Relaxed structures: NbNiSi

In NbNiSi, every Nb atom was replaced by Ti, Mo or Ta. Each began in the structure of NbNiSi, and the atoms and the lattice relaxed within its symmetry.

MoNiSi (F-43m), held on the lattice of NbNiSi, spin-polarized, relaxed in PBEsol:
{"group": "F-43m", "cell": {"a": 5.614}, "sites": [["Mo", "4c", 0.25, 0.25, 0.25], ["Ni", "4a", 0, 0, 0], ["Si", "4d", 0.25, 0.25, 0.75]]}
